Relaxed structures: YScIn2N4

In YScIn2N4, every Y atom was replaced by Al or Ga. Each began in the structure of YScIn2N4, and the atoms and the lattice relaxed within its symmetry.

YScIn2N4 (R3m), relaxed in vdW-DF-cx (SIESTA):
{"group": "R3m", "cell": {"a": 3.334, "c": 32.124}, "sites": [["In", "3a", 0, 0, 0.2497], ["In", "3a", 0, 0, 0.4986], ["N", "3a", 0, 0, 0.1221], ["N", "3a", 0, 0, 0.3783], ["N", "3a", 0, 0, 0.6248], ["N", "3a", 0, 0, 0.8737], ["Sc", "3a", 0, 0, 0.7519], ["Y", "3a", 0, 0, 0.001]]}

AlScIn2N4 (R3m), relaxed in vdW-DF-cx (SIESTA):
{"group": "R3m", "cell": {"a": 3.185, "c": 31.155}, "sites": [["Al", "3a", 0, 0, 0.0018], ["In", "3a", 0, 0, 0.2535], ["In", "3a", 0, 0, 0.4978], ["N", "3a", 0, 0, 0.1197], ["N", "3a", 0, 0, 0.3718], ["N", "3a", 0, 0, 0.6334], ["N", "3a", 0, 0, 0.8759], ["Sc", "3a", 0, 0, 0.7462]]}
